Crystal record: Hf2CoSb (P21/m)

This crystal was built from Zr2CoSb (P21/m) by replacing Zr by Ti, then replacing Ti by Hf.

r2SCAN: meta-GGA DFT (our DFT code), gave the structure
HSE06: hybrid DFT (our DFT code), relaxed for itself
PBEsol: plane-wave DFT (our DFT code), relaxed for itself
PET-OMat-S: machine-learned potential, relaxed for itself

Computing times, on virtual CPUs of a shared AMD EPYC server
Method | k-points | One run
r2SCAN (our DFT code) | 7×10×5 | 2.3 min on 1 CPU
r2SCAN (GPAW) | 7×10×5 | not given
PBEsol (our DFT code) | 7×10×5 | 90 s on 1 CPU
r2SCAN+rVV10 (our DFT code) | 7×10×5 | 53 s on 2 CPUs
HSE06 (our DFT code) | 7×10×5 | 65 s on 12 CPUs
PET-OMat-S | n/a | under 1 s on 1 CPU
PBEsol+DMFT (w2dynamics) | 10×6×6 | not given
One run is the wall time to compute the 8-atom cell from scratch, at fixed geometry with those k-points, plus any analysis of its bands, orbitals and charges, which differs between methods. DMFT's k-points and times are for primitive cells, which can have fewer atoms, and one run covers its bands and all the iterations of its loop.

The properties listed below are for a state with no moment on Co. HSE06 tends to make a metal's bands too wide and its moments too large, so a GGA is often nearer to measurement. The density of states is a broadened average over interpolated bands, and can be 20% or more from the value at the Fermi level itself.

The crystal is monoclinic (P21/m). Its primitive cell in JSON:
{"lattice_angstrom": [[5.6088, 0.0, 0.0831], [0.0, 3.7355, 0.0], [-2.3548, 0.0, 7.3135]], "species": ["Co", "Co", "Hf", "Hf", "Hf", "Hf", "Sb", "Sb"], "fractional": [[0.1135, 0.75, 0.7923], [0.8865, 0.25, 0.2077], [0.1625, 0.75, 0.4], [0.8375, 0.25, 0.6], [0.7636, 0.75, 0.949], [0.2364, 0.25, 0.051], [0.614, 0.75, 0.29], [0.386, 0.25, 0.71]]}

Property | Method and value
Formation energy (eV/atom) | r2SCAN gives −0.485, HSE06 gives −0.428, PBEsol gives −0.525, PET-OMat-S gives −0.483
Volume per atom (Å³) | r2SCAN gives 19.24, HSE06 gives 19.25, PBEsol gives 18.77, PET-OMat-S gives 19.50
Bulk modulus (GPa) | PET-OMat-S gives 117
Density of states within 0.4 eV of E_F (states/eV per atom) | r2SCAN gives 0.59, HSE06 gives 0.41, PBEsol gives 0.69

It has no band gap in r2SCAN, and the states at the Fermi level are mainly Hf d and Co d. It has none in HSE06 either. Dynamical mean-field theory (PBEsol+DMFT in w2dynamics; U = 7.3 eV and J = 0.88 eV on Co d; a static U of 2 eV on Sb p) describes the paramagnet at 600 K. Such results depend on U and J, and some true Mott insulators stay metals. The paramagnet is a Fermi liquid. It has a mass enhancement of 1.1 and no large unscreened d moment.

At 0 K, PET-OMat-S finds no imaginary vibration in a supercell of 32 atoms.